Monoclinic Ba4SnSiS8 from first principles

Ba4SnSiS8 was modelled from Ba2SiS4 (P21/m) by replacing 50% of the Si by Sn in an ordered pattern.

Method
The geometry is from r2SCAN (our DFT code, 500 eV cutoff) under symmetry constraints. Single-point runs followed with the hybrid HSE06 (VASP). Values from PBEsol (our DFT code) follow a separate relaxation.

Computing times, on virtual CPUs of a shared AMD EPYC server
Method | k-points | One run
r2SCAN (our DFT code) | 5×4×3 | 2.4 min on 1 CPU
PBEsol (our DFT code) | 5×4×3 | 79 s on 1 CPU
MS1 (VASP) | 5×4×3 | not given
r2SCAN+SOC (our DFT code) | 5×4×3 | 2.8 min on 2 CPUs
HSE06 (VASP) | 3×2×2 | not given
HSE12+SOC (our DFT code) | 3×2×2 | 4.2 min on 4 CPUs
One run is the wall time to compute the 14-atom cell from scratch, at fixed geometry with those k-points, plus any analysis of its bands, orbitals and charges, which differs between methods.

The formation energy's elemental references include the S8 molecule.

Structure
data_Ba4SnSiS8
_symmetry_space_group_name_H-M 'Pm'
_symmetry_Int_Tables_number 6
_cell_length_a 6.906
_cell_length_b 6.912
_cell_length_c 8.908
_cell_angle_alpha 90
_cell_angle_beta 108.81
_cell_angle_gamma 90
loop_
_atom_site_label
_atom_site_fract_x
_atom_site_fract_y
_atom_site_fract_z
Sn1 0.7824 0 0.2078
Si1 0.2142 0.5 0.7912
S1 0.5677 0 0.3695
S2 0.4072 0.5 0.6466
S3 0.6189 0 0.9277
S4 0.3696 0.5 0.0411
S5 0.0121 0.2579 0.7338
S6 0.0102 0.2659 0.273
Ba1 0.2108 0 0.0418
Ba2 0.7876 0.5 0.9528
Ba3 0.2789 0 0.5762
Ba4 0.718 0.5 0.4318

Properties
Property | Method and value
Band gap (eV) | r2SCAN gives 2.88, HSE06 gives 3.53, PBEsol gives 2.22
Formation energy (eV/atom) | r2SCAN gives −1.803, PBEsol gives −1.584
Volume per atom (Å³) | r2SCAN gives 28.75, PBEsol gives 27.34
Bulk modulus (GPa) | PBEsol gives 31

In r2SCAN the gap is direct; the valence edge is mainly S p; the conduction edge is mainly S p and Sn s.

Stability
At 0 K, r2SCAN finds no imaginary vibration at the zone centre, though the machine-learned potential PET-OMat-S finds a vibration that is very soft or unstable.